Computed properties of Mo3NbC3Si (Immm)

This crystal was derived from Ta3NbC3Si (Immm; itself made from TaC by substitution) by replacing Ta by Mo.

We optimised the atoms and lattice with plane-wave r2SCAN in VASP, keeping the symmetry. For comparison we relaxed it with PBE (GPAW) and the machine-learned potential PET-OMAD-S.

Computing times, on virtual CPUs of a shared server
Method | k-points | One run
r2SCAN (VASP) | 11×11×11 | not given
r2SCAN (GPAW) | 11×11×11 | 9 min on 8 CPUs
PBE (GPAW) | 11×11×11 | 2 min on 8 CPUs
LAK (VASP) | 11×11×11 | not given
PET-OMAD-S | n/a | under 1 s on 1 CPU
One run is the wall time to compute the 8-atom cell from scratch, at fixed geometry with those k-points, plus any analysis of its bands, orbitals and charges, which differs between methods.

A machine-learned potential finds that this structure, once disturbed, distorts and gains at least 212 meV per atom. The density of states is a broadened average over interpolated bands, and can be 20% or more from the value at the Fermi level itself. The formation energy's elemental references include diamond-cubic C.

Method | Formation energy (eV/atom) | Volume per atom (Å³) | Density of states at E_F (states/eV per atom)
r2SCAN | 0.287 | 11.95 | 0.65
PBE | 0.284 | 11.99 | 0.72
PET-OMAD-S | 0.233 | 11.76 | n/a

It has no band gap in r2SCAN, and the states at the Fermi level are mainly Mo d.

At 0 K, PET-OMAD-S finds it unstable, with imaginary vibration at the zone centre (down to 146i cm⁻¹). In r2SCAN it is unstable against its elements.

{"space_group": "Immm (No. 71)", "abc_angstrom": [4.582, 4.625, 9.021], "angles": [90, 90, 90], "sites": [["C", "2a", 0, 0, 0], ["C", "4j", 0, 0.5, 0.2497], ["Si", "2c", 0, 0, 0.5], ["Nb", "2b", 0.5, 0, 0], ["Mo", "4i", 0, 0, 0.2335], ["Mo", "2d", 0, 0.5, 0]]}